Computed properties of Ca2PbTiO6 (I4/m)

This crystal was derived from Sr2ZrTiO6 (P4/mmm; itself made from SrTiO3 by substitution) by replacing Zr by Pb, then relaxing it anew from a structure of space group I4/m, then replacing Sr by Ca.

We optimised the atoms and lattice with plane-wave PBEsol in Quantum ESPRESSO, keeping the symmetry. For comparison we relaxed it with local-orbital LDA+U (SIESTA; U = 3.5 eV on Ti 3d) and the machine-learned potential MACE-MPA-0.

Computing times, on virtual CPUs of a shared server
Method | k-points | One run
PBEsol (Quantum ESPRESSO) | 6×6×6 | 3 min on 6 CPUs
LDA+U (SIESTA) | 6×6×6 | not given
SCAN (VASP) | 6×6×6 | not given
MACE-MPA-0 | n/a | under 1 s on 1 CPU
One run is the wall time to compute the 10-atom cell from scratch, at fixed geometry with those k-points, plus any analysis of its bands, orbitals and charges, which differs between methods.

A machine-learned potential finds that this structure, once disturbed, distorts and gains at least 40 meV per atom. Spin-orbit coupling is left out of the properties listed below, though the crystal holds Pb.

The crystal is tetragonal (I4/m). Its primitive cell in POSCAR format:
Ca2PbTiO6
1.0
-2.7715 2.7715 4.0456
2.7715 -2.7715 4.0456
2.7715 2.7715 -4.0456
O Ti Ca Pb
6 1 2 1
Direct
0.7621 0.7621 0
0.2379 0.2379 0
0.3135 0.8402 0.1537
0.6865 0.1598 0.8463
0.8402 0.6865 0.5267
0.1598 0.3135 0.4733
0 0 0
0.25 0.75 0.5
0.75 0.25 0.5
0.5 0.5 0

Property | PBEsol | LDA+U | MACE-MPA-0
Band gap (eV) | 1.59 | 1.43 | n/a
Formation energy (eV/atom) | −2.435 | n/a | −2.516
Volume per atom (Å³) | 12.43 | 12.28 | 13.02
Harmonic-mean electron mass (m_e) | n/a | 0.412 | n/a

In PBEsol the gap is direct; the valence edge is mainly O p; the conduction edge is mainly Ti d and Pb s.

At 0 K, MACE-MPA-0 finds it unstable, with imaginary vibration at the zone centre (down to 161i cm⁻¹).